Magnetic moments of LiLa4CoO8 (Cmmm)

The starting structure is Materials Project mp-19206.

Method
VASP relaxed the atoms and the lattice in PBE+U, with PBE PAW potentials (Li_sv, O, Co, La), a 520 eV cutoff, Gaussian smearing of 0.05 eV, U = 3.32 eV on Co d and 4×3×3 k-points along the computed cell's own vectors. r2SCAN was run once at that geometry, with no U, from the same starting spins. The spins are collinear and spin–orbit coupling is left out, so no moment has an orbital part. An atom's moment is the part within a sphere round it, so the atoms' moments needn't add up to the cell's. In a test, such moments on V to Ni lay typically 0.2 to 0.4 μB from measured ordered moments. In a test, a search of spin orders like the one below ended with antiparallel spins for three in four known antiferromagnets, and with parallel ones for seven in eight ferromagnets.

Computing times, on virtual CPUs of a shared server
Method | k-points | Work | Runs | Total CPU time
PBE+U (VASP) | 4×3×3 | 1 cell of 28 atoms, relaxed | 15 | 12 h
r2SCAN (VASP) | 4×3×3 | 1 cell of 28 atoms, fixed geometry | 1 | 2 h
A total includes any relaxation, mostly from another method's geometry, and further runs for band edges, spin states, other properties or references, whose cells and meshes can differ.

The PBE+U formation energy is against the pure elements, each relaxed by the same method but with no U on Co. It includes the fitted corrections of Wang et al. (2021) that the Materials Project uses: −0.687 eV for each O and −1.638 eV for each Co. In a test on known compounds, such values lay typically 0.05 eV per atom from measured enthalpies, and over 0.18 in one case of ten. It doesn't show whether the crystal is stable against other compounds.

Results
Property | Method and value
Net spin moment of the 28-atom cell | PBE+U gives 0.00 μB, r2SCAN gives 0.00 μB
Formation energy | PBE+U gives −3.249 eV/atom
Volume | PBE+U gives 13.18 Å³ per atom

In PBE+U the state given has antiparallel spins that cancel, and a gap at the computed k-points. Its spins started with sizes of 4 μB on Co. The cell was doubled to hold this order. The crystal was first relaxed from a start with parallel spins, and two other patterns of signs were then tried at that geometry. The lower lay 7 meV per atom of Co below the first state, so it was relaxed in its turn and is the one given. The first had parallel spins, with a net moment of 4.00 μB for this cell. So small a difference leaves the true order open. The same was done from low starting moments on Co, which ended 5 meV per atom higher, with no moment on Co. The relaxation kept the symmetry of the atoms and their starting spins. Any distortions of under 0.02 Å were then averaged out.

Structure
The crystal is orthorhombic (Cmmm). Its 28-atom cell in POSCAR format:
LiLa4CoO8
1.0
-2.6632 6.4971 0
-5.3265 0 -5.3314
-5.3265 0 5.3314
Li O Co La
2 16 2 8
Direct
0 0.5 0
0 0 0.5
0.6382 0.5905 0.0905
0.3618 0.4095 0.9095
0.3595 0.9101 0.9101
0.6405 0.5899 0.5899
0 0.5005 0.7448
0 0.7552 0.9995
0 0.4995 0.2552
0 0.2448 0.0005
0.6382 0.0905 0.5905
0.3618 0.9095 0.4095
0.3595 0.4101 0.4101
0.6405 0.0899 0.0899
0 0.0005 0.2448
0 0.2552 0.4995
0 0.9995 0.7552
0 0.7448 0.5005
0 0 0
0 0.5 0.5
0.2747 0.6813 0.6813
0.7253 0.8187 0.8187
0.7233 0.3192 0.8192
0.2767 0.6808 0.1808
0.2747 0.1813 0.1813
0.7253 0.3187 0.3187
0.7233 0.8192 0.3192
0.2767 0.1808 0.6808

Spin moments in μB, in the same order of atoms:
PBE+U: 0.00 0.00 0.00 0.00 0.06 −0.06 0.00 0.00 0.00 0.00 0.00 0.00 −0.06 0.06 0.00 0.00 0.00 0.00 1.83 −1.83 −0.01 0.01 0.00 0.00 0.01 −0.01 0.00 0.00
r2SCAN: 0.00 0.00 0.00 0.00 0.07 −0.07 −0.01 0.01 −0.01 0.01 0.00 0.00 −0.07 0.07 0.01 −0.01 0.01 −0.01 1.76 −1.76 −0.01 0.01 0.00 0.00 0.01 −0.01 0.00 0.00